Computed properties of V3IrRh (Cmcm)

V3IrRh was built from V3Rh2 (I4/mmm) by replacing 50% of the Rh by Ir in an ordered pattern, then rearranging the Ir and Rh atoms into a pattern of space group Cmcm.

Method
r2SCAN: meta-GGA DFT (VASP), gave the structure
PBEsol: plane-wave DFT (GPAW), relaxed for itself
PET-OMat-S: machine-learned potential, relaxed for itself
optPBE-vdW: plane-wave DFT (VASP), at the r2SCAN geometry

Computing times, on virtual CPUs of a shared Intel Xeon server
Method | k-points | One run
r2SCAN (VASP) | 8×8×8 | not given
r2SCAN (GPAW) | 8×8×8 | 19 min on 8 CPUs
PBEsol (GPAW) | 8×8×8 | 6 min on 8 CPUs
optPBE-vdW (VASP) | 8×8×8 | not given
PET-OMat-S | n/a | under 1 s on 1 CPU
One run is the wall time to compute the 10-atom cell from scratch, at fixed geometry with those k-points, plus any analysis of its bands, orbitals and charges, which differs between methods.

optPBE-vdW is a nonlocal van der Waals functional whose exchange was fitted to molecular dimers. The density of states is a broadened average over interpolated bands, and can be 20% or more from the value at the Fermi level itself. The k-mesh alone can make changes of about 3% in the density of states, so its trend here is hardly resolved.

Properties
Method | Formation energy (eV/atom) | Volume per atom (Å³) | Bulk modulus (GPa) | Density of states within 0.4 eV of E_F (states/eV per atom)
r2SCAN | −0.329 | 13.60 | n/a | 0.97
PBEsol | −0.261 | 13.37 | n/a | 1.00
PET-OMat-S | −0.289 | 13.84 | 202 | n/a
optPBE-vdW | n/a | n/a | n/a | 1.05

It has no band gap in r2SCAN, and the states at the Fermi level are mainly V d and Rh d.

Stability
At 0 K, PET-OMat-S finds no imaginary vibration in a supercell of 40 atoms.

Structure
The crystal is orthorhombic (Cmcm). Its primitive cell in POSCAR format:
V3IrRh
1.0
-2.938 2.935 0
-2.9373 -2.9403 0
-1.4686 -1.4701 7.8812
V Ir Rh
6 2 2
Direct
0 0.0005 0.9989
0.5 0.4995 0.0011
0 0.5946 0.8108
0.5 0.095 0.81
0.5 0.9054 0.1892
0 0.405 0.19
0 0.8148 0.3705
0.5 0.6852 0.6295
0.5 0.3132 0.3736
0 0.1868 0.6264